Relaxed structures: Sc2InGaO6

One point defect at a time was put into Sc2InGaO6: Sc vacancy (site 1 of 2); Ga interstitial; Cu interstitial. The perfect cell has 40 atoms. Its lattice was held, and the atoms relaxed.

A neutral Sc vacancy (site 1 of 2) in Sc2InGaO6 (R3), 40-atom cell, spin-polarized, relaxed in PBEsol:
{"group": "R3", "cell": {"a": 10.585, "c": 13.98}, "sites": [["Ga", "3a", 0, 0, 0.6542], ["Ga", "9b", 0.1679, 0.3395, 0.9819], ["In", "3a", 0, 0, 0.3638], ["In", "9b", 0.1675, 0.8302, 0.6941], ["O", "9b", 0.0166, 0.348, 0.5803], ["O", "9b", 0.0204, 0.8489, 0.5785], ["O", "9b", 0.0273, 0.6822, 0.084], ["O", "9b", 0.0298, 0.1852, 0.0812], ["O", "9b", 0.1307, 0.6714, 0.5842], ["O", "9b", 0.1555, 0.011, 0.7354], ["O", "9b", 0.1559, 0.4724, 0.0827], ["O", "9b", 0.1565, 0.149, 0.2506], ["Sc", "3a", 0, 0, 0.1464], ["Sc", "9b", 0.1659, 0.8299, 0.1933], ["Sc", "9b", 0.1702, 0.3462, 0.4794]]}

A neutral Ga interstitial in Sc2InGaO6 (R3), 40-atom cell, relaxed in PBEsol:
{"group": "R3", "cell": {"a": 10.585, "c": 13.98}, "sites": [["Ga", "3a", 0, 0, 0.1659], ["Ga", "3a", 0, 0, 0.8091], ["Ga", "9b", 0.1654, 0.3361, 0.4785], ["In", "3a", 0, 0, 0.9745], ["In", "9b", 0.1638, 0.8302, 0.1941], ["O", "9b", 0.0086, 0.8447, 0.0795], ["O", "9b", 0.0176, 0.3423, 0.0831], ["O", "9b", 0.0287, 0.1813, 0.5722], ["O", "9b", 0.0351, 0.6828, 0.5762], ["O", "9b", 0.1311, 0.4494, 0.5838], ["O", "9b", 0.1434, 0.0026, 0.2541], ["O", "9b", 0.1517, 0.6706, 0.0816], ["O", "9b", 0.1634, 0.1416, 0.7355], ["Sc", "3a", 0, 0, 0.3685], ["Sc", "3a", 0, 0, 0.6252], ["Sc", "9b", 0.0075, 0.4978, 0.3544], ["Sc", "9b", 0.1693, 0.829, 0.979]]}

A neutral Cu interstitial in Sc2InGaO6 (R3), 40-atom cell, relaxed in PBEsol:
41
Lattice="-5.2927 -3.0557 4.6601 -5.2927 3.0557 -4.6601 0 -6.1115 -4.6601" pbc="T T T"
Sc -5.311 -3.037 -7.241
O -6.204 -4.441 -5.791
O -3.663 -3.13 -5.785
O -6.162 -1.735 -5.765
Ga -7.921 -4.612 -4.91
Ga -2.629 -4.572 -4.929
Ga -5.139 0.044 -4.614
In -5.295 -3.081 -4.227
O -7.063 -5.857 -3.509
O -1.808 -5.833 -3.505
O -9.393 -4.778 -3.518
O -4.206 -4.717 -3.522
O -7.268 -3.228 -3.483
O -2.096 -3.189 -3.507
O -4.48 -1.305 -3.413
O -6.758 -0.041 -3.437
O -4.509 1.366 -3.382
Sc -5.313 -6.128 -2.623
Sc -7.897 -1.522 -2.59
Sc -2.656 -1.466 -2.569
Cu -0.631 -3.131 -2.079
Sc -2.759 -4.618 -1.973
Sc -7.926 -4.594 -1.945
Sc -5.287 0.013 -1.799
O -6.212 -7.48 -1.191
O -3.636 -6.293 -1.214
O -5.98 -4.619 -1.199
O -8.641 -0.083 -1.156
O -8.777 -2.916 -1.087
O -3.522 -2.874 -1.149
O -6.263 -1.635 -1.136
O -1.007 -1.479 -1.082
O -3.376 -0.033 -1.132
Ga -5.26 -3.058 -0.265
In -5.192 -6.101 0.288
In -7.871 -1.516 0.418
In -2.643 -1.525 0.44
O -4.33 -4.235 1.114
O -4.611 -1.66 1.138
O -6.776 -3.163 1.157
Sc -5.236 -3.023 2.68
